Relaxed structures: InGa4As5

Films of InGa4As5 with (11-20) faces were cut to different thicknesses. Each has the bulk's composition, and bare surfaces. Indices refer to the conventional cell of the ordered crystal (R3m). On the cubic axes of the simpler crystal in which Ga and In aren't told apart, (11-20) is of the type {110}. The in-plane lattice was held at the bulk's, and all atoms relaxed.

InGa4As5 (R3m), relaxed in PBEsol:
{"group": "R3m", "cell": {"a": 4.061, "c": 49.864}, "sites": [["As", "3a", 0, 0, 0.1516], ["As", "3a", 0, 0, 0.3469], ["As", "3a", 0, 0, 0.55], ["As", "3a", 0, 0, 0.7535], ["As", "3a", 0, 0, 0.9484], ["Ga", "3a", 0, 0, 0.2008], ["Ga", "3a", 0, 0, 0.5992], ["Ga", "3a", 0, 0, 0.8024], ["Ga", "3a", 0, 0, 0.9976], ["In", "3a", 0, 0, 0.3995]]}

The (11-20) surface of InGa4As5 (R3m), 4.1 Å film, relaxed in PBEsol:
20
Lattice="16.786 0 0 -0.9827 6.9657 0 0 0 15.0309" pbc="T T F"
As 4.251 1.66 6.071
As 10.998 0.206 6.305
As 13.935 2.928 6.302
As 7.077 4.446 6.3
As 0.058 5.642 6.272
Ga 6.326 2.294 7.171
In 2.371 6.454 7.216
Ga 13.143 0.834 7.259
Ga 16.077 3.55 7.27
Ga 9.224 5.073 7.253
Ga 16.569 0.068 7.761
Ga 9.715 1.591 7.778
In 2.862 2.971 7.815
Ga 12.651 4.317 7.772
Ga 5.835 5.777 7.86
As 7.569 0.963 8.731
As 10.506 3.689 8.726
As 13.443 6.411 8.729
As 0.549 2.159 8.759
As 3.76 5.143 8.96

The (11-20) surface of InGa4As5 (R3m), 6.1 Å film, relaxed in PBEsol:
30
Lattice="16.786 0 0 -0.9827 6.9657 0 0 0 17.0618" pbc="T T F"
As 4.099 1.861 6.098
As 10.829 0.37 6.306
As 13.756 3.113 6.31
As 6.967 4.562 6.301
As -0.187 5.879 6.29
In 2.339 6.425 6.743
Ga 13.129 0.842 6.929
Ga 6.356 2.271 6.883
Ga 16.057 3.593 6.928
Ga 9.261 5.053 6.924
As 7.584 0.912 8.531
Ga 10.055 1.223 8.531
As 0.551 2.223 8.531
In 3.208 2.575 8.531
As 10.519 3.679 8.531
Ga 12.986 3.976 8.531
As 3.756 5.135 8.531
Ga 6.219 5.404 8.531
As 13.414 6.438 8.531
Ga -0.898 6.723 8.531
Ga 13.129 0.842 10.132
Ga 16.057 3.593 10.134
Ga 9.261 5.053 10.138
Ga 6.356 2.271 10.179
In 2.339 6.425 10.319
As 10.829 0.37 10.755
As 13.756 3.113 10.752
As 6.967 4.562 10.761
As -0.187 5.879 10.772
As 4.099 1.861 10.964

The (11-20) surface of InGa4As5 (R3m), 8.1 Å film, relaxed in PBEsol:
40
Lattice="16.786 0 0 -0.9827 6.9657 0 0 0 19.0927" pbc="T T F"
As 4.135 1.834 5.974
As 10.85 0.359 6.313
As 13.733 3.113 6.315
As 6.962 4.568 6.306
As -0.193 5.876 6.283
In 2.303 6.488 6.835
Ga 6.312 2.307 6.958
Ga 15.993 3.639 7.041
Ga 9.215 5.095 7.048
Ga 13.104 0.88 7.06
In 3.106 2.673 8.268
Ga 9.982 1.301 8.424
Ga 12.899 4.057 8.438
Ga 6.121 5.494 8.432
Ga -0.949 6.809 8.434
As 7.539 0.968 8.581
As 0.499 2.281 8.58
As 10.459 3.728 8.611
As 3.69 5.186 8.593
As 13.39 6.482 8.612
As 10.95 0.245 10.482
As 4.181 1.703 10.5
As 13.881 2.999 10.481
As 7.047 4.451 10.511
As 0.008 5.764 10.512
Ga 13.39 0.574 10.655
Ga 6.613 2.011 10.66
Ga -0.458 3.327 10.658
Ga 9.491 4.784 10.669
In 2.615 6.156 10.825
Ga 9.706 1.612 12.045
Ga 12.613 4.363 12.032
Ga 16.484 0.156 12.052
Ga 5.821 5.789 12.135
In 2.794 3.006 12.258
As 7.453 1.086 12.787
As 0.298 2.394 12.81
As 10.359 3.842 12.779
As 13.242 6.596 12.778
As 3.643 5.317 13.118
